Relaxed structures: In5As4Sb

In In5As4Sb, every In atom was replaced by Al or Ga. Each began in the structure of In5As4Sb, and the atoms and the lattice relaxed within its symmetry.

In5As4Sb (Cm), relaxed in PBE+D3 (SIESTA):
{"group": "Cm", "cell": {"a": 14.669, "b": 4.429, "c": 10.834, "beta": 119.57}, "sites": [["As", "2a", 0.0034, 0, 0.0087], ["As", "2a", 0.097, 0.5, 0.3973], ["As", "2a", 0.2029, 0, 0.8032], ["As", "2a", 0.2978, 0.5, 0.1918], ["In", "2a", 0.0088, 0, 0.7659], ["In", "2a", 0.1024, 0.5, 0.1533], ["In", "2a", 0.1897, 0, 0.5478], ["In", "2a", 0.3021, 0.5, 0.9472], ["In", "2a", 0.397, 0, 0.3359], ["Sb", "2a", 0.3988, 0, 0.5989]]}

Al5As4Sb (Cm), relaxed in PBE+D3 (SIESTA):
{"group": "Cm", "cell": {"a": 13.64, "b": 4.116, "c": 10.077, "beta": 119.54}, "sites": [["Al", "2a", 0.1033, 0.5, 0.6664], ["Al", "2a", 0.1977, 0, 0.0526], ["Al", "2a", 0.3117, 0.5, 0.4526], ["Al", "2a", 0.3978, 0, 0.8465], ["Al", "2a", 0.4895, 0.5, 0.2316], ["As", "2a", 0.2029, 0, 0.8094], ["As", "2a", 0.2963, 0.5, 0.1963], ["As", "2a", 0.4034, 0, 0.6033], ["As", "2a", 0.4964, 0.5, 0.9901], ["Sb", "2a", 0.1012, 0.5, 0.4012]]}

Ga5As4Sb (Cm), relaxed in PBE+D3 (SIESTA):
{"group": "Cm", "cell": {"a": 13.689, "b": 4.132, "c": 10.108, "beta": 119.55}, "sites": [["As", "2a", 0.0034, 0, 0.0087], ["As", "2a", 0.0967, 0.5, 0.397], ["As", "2a", 0.2029, 0, 0.8031], ["As", "2a", 0.2977, 0.5, 0.1914], ["Ga", "2a", 0.0095, 0, 0.7669], ["Ga", "2a", 0.1023, 0.5, 0.1533], ["Ga", "2a", 0.1893, 0, 0.5477], ["Ga", "2a", 0.3021, 0.5, 0.9472], ["Ga", "2a", 0.397, 0, 0.335], ["Sb", "2a", 0.3993, 0, 0.5996]]}

Ga5As4Sb (Cm), held on the lattice of In5As4Sb, relaxed in PBEsol (GPAW):
{"group": "Cm", "cell": {"a": 14.443, "b": 4.359, "c": 10.669, "beta": 119.56}, "sites": [["As", "2a", 0.2015, 0, 0.8068], ["As", "2a", 0.2983, 0.5, 0.1973], ["As", "2a", 0.4032, 0, 0.6033], ["As", "2a", 0.4974, 0.5, 0.994], ["Ga", "2a", 0.1015, 0.5, 0.6632], ["Ga", "2a", 0.1988, 0, 0.0512], ["Ga", "2a", 0.3094, 0.5, 0.4517], ["Ga", "2a", 0.3988, 0, 0.8485], ["Ga", "2a", 0.4914, 0.5, 0.2351], ["Sb", "2a", 0.0996, 0.5, 0.3989]]}

Ga5As4Sb (Cm), held on the lattice of In5As4Sb, relaxed in PBE+D3 (SIESTA):
{"group": "Cm", "cell": {"a": 14.668, "b": 4.429, "c": 10.833, "beta": 119.57}, "sites": [["As", "2a", 0.2014, 0, 0.8066], ["As", "2a", 0.2983, 0.5, 0.1973], ["As", "2a", 0.4033, 0, 0.6033], ["As", "2a", 0.4974, 0.5, 0.9942], ["Ga", "2a", 0.1016, 0.5, 0.6629], ["Ga", "2a", 0.1988, 0, 0.0512], ["Ga", "2a", 0.3092, 0.5, 0.4517], ["Ga", "2a", 0.3989, 0, 0.8484], ["Ga", "2a", 0.4915, 0.5, 0.2354], ["Sb", "2a", 0.0997, 0.5, 0.3989]]}
